Relaxed structures: ZrNiAl

Films of ZrNiAl with (10-10) faces were cut to different thicknesses. Each has the bulk's composition, and bare surfaces. Indices refer to the conventional cell of the ordered crystal (P-62m). The in-plane lattice was held at the bulk's, and all atoms relaxed.

The (10-10) surface of ZrNiAl (P-62m), 5.9 Å film, relaxed in PBEsol (VASP):
9
Lattice="6.8138 0 0 0 3.4871 0 0 0 17.8387" pbc="T T F"
Zr 1.953 1.744 6.67
Ni 0.036 0 7.123
Al 4.291 0 7.366
Al 1.74 0 8.919
Ni 3.389 1.744 8.919
Zr 6.16 1.744 8.919
Al 4.291 0 10.472
Ni 0.036 0 10.715
Zr 1.953 1.744 11.169

The (10-10) surface of ZrNiAl (P-62m), 11.8 Å film, relaxed in PBEsol (VASP):
18
Lattice="6.8138 0 0 0 3.4871 0 0 0 23.7397" pbc="T T F"
Zr 1.947 1.744 6.654
Ni 0.058 0 7.109
Al 4.297 0 7.338
Ni 3.4 1.744 8.9
Zr 6.171 1.744 8.883
Al 1.719 0 8.974
Al 4.249 0 10.382
Ni 6.808 0 10.884
Zr 2.013 1.744 11.356
Zr 5.42 1.744 12.384
Ni 3.401 0 12.856
Al 0.842 0 13.358
Al 5.125 0 14.765
Ni 6.807 1.744 14.84
Zr 2.764 1.744 14.856
Al 0.89 0 16.402
Ni 3.465 0 16.631
Zr 5.354 1.744 17.085

The (10-10) surface of ZrNiAl (P-62m), 17.7 Å film, relaxed in PBEsol (VASP):
27
Lattice="6.8138 0 0 0 3.4871 0 0 0 29.6407" pbc="T T F"
Zr 1.947 1.744 6.641
Ni 0.06 0 7.106
Al 4.299 0 7.331
Ni 3.401 1.744 8.893
Zr 6.176 1.744 8.882
Al 1.721 0 8.967
Al 4.255 0 10.377
Ni 6.812 0 10.889
Zr 2.02 1.744 11.345
Zr 5.411 1.744 12.392
Ni 3.4 0 12.856
Al 0.838 0 13.35
Al 5.114 0 14.82
Zr 2.787 1.744 14.82
Ni 6.812 1.744 14.82
Al 0.838 0 16.29
Ni 3.4 0 16.785
Zr 5.411 1.744 17.249
Zr 2.02 1.744 18.295
Ni 6.812 0 18.752
Al 4.255 0 19.264
Al 1.721 0 20.674
Ni 3.401 1.744 20.747
Zr 6.176 1.744 20.759
Al 4.299 0 22.309
Ni 0.06 0 22.535
Zr 1.947 1.744 22.999
